VSnPt2S8 (P3m1)

The starting structure is that of PtS2 (P-3m1), with 1/4 of the Pt replaced by V and 1/4 of the Pt replaced by Sn in one ordered arrangement.

r2SCAN+D3(BJ): meta-GGA DFT (VASP), gave the structure
HSE06+D3(BJ): hybrid DFT (VASP), at the r2SCAN+D3(BJ) geometry

Computing times, on virtual CPUs of a shared AMD EPYC server
Method | k-points | One run
r2SCAN+D3(BJ) (VASP) | 11×11×2 | not given
r2SCAN+D3(BJ) (GPAW) | 11×11×2 | 8.5 min on 8 CPUs
r2SCAN+rVV10 (VASP) | 11×11×2 | not given
HSE06+D3(BJ) (VASP) | 10×10×2 | not given
PBEsol+DMFT (w2dynamics) | 12×12×2 | not given
One run is the wall time to compute the 12-atom cell from scratch, at fixed geometry with those k-points, plus any analysis of its bands, orbitals and charges, which differs between methods. HSE06+D3(BJ) (VASP) takes its exact exchange from every second k-point along each axis. DMFT's k-points and times are for primitive cells, which can have fewer atoms, and one run covers its bands and all the iterations of its loop.

A machine-learned potential finds that this structure, once disturbed, distorts and gains at least 5 meV per atom. r2SCAN+D3(BJ) tends to overstate a metal's moments. The formation energy's elemental references include the S8 molecule. HSE06+D3(BJ) tends to make a metal's bands too wide and its moments too large, so a GGA is often nearer to measurement. The density of states is a broadened average over interpolated bands, and can be 20% or more from the value at the Fermi level itself. The spins were started parallel, and another order may lie lower. The k-mesh alone can make changes of about 3% in the density of states, so its trend here is hardly resolved.

The crystal is trigonal (P3m1). Its primitive cell in extended XYZ format, in Å:
12
Lattice="3.5274 0 0 -1.7637 3.0548 0 0 0 21.6408" pbc="T T T"
S 1.764 1.018 4.194
S 0 2.037 1.576
S 1.764 1.018 9.307
S 0 2.037 6.664
S 1.764 1.018 14.715
S 0 2.037 11.779
S 1.764 1.018 20.607
S 0 2.037 17.729
V 0 0 0.262
Sn 0 0 16.225
Pt 0 0 5.43
Pt 0 0 10.537

Property | Method and value
Formation energy (eV/atom) | r2SCAN+D3(BJ) gives −0.632
Spin moment per atom (μB) | r2SCAN+D3(BJ) gives 0.09, HSE06+D3(BJ) gives 0.08
Volume per atom (Å³) | r2SCAN+D3(BJ) gives 19.43
Density of states within 0.4 eV of E_F (states/eV per atom) | r2SCAN+D3(BJ) gives 0.26, HSE06+D3(BJ) gives 0.07

It has no band gap in r2SCAN+D3(BJ), and the states at the Fermi level are mainly V d and S p. It has none in HSE06+D3(BJ) either. Dynamical mean-field theory (PBEsol+DMFT in w2dynamics; U = 4.9 eV and J = 0.64 eV on V d; a static U of 3 eV on S p) describes the paramagnet at 600 K. Such results depend on U and J, and some true Mott insulators stay metals. The paramagnet is a metal whose quasiparticles are damped, so its mass enhancement is rough. It has a mass enhancement of 1.9 and unscreened d moments of up to 1.1 μB.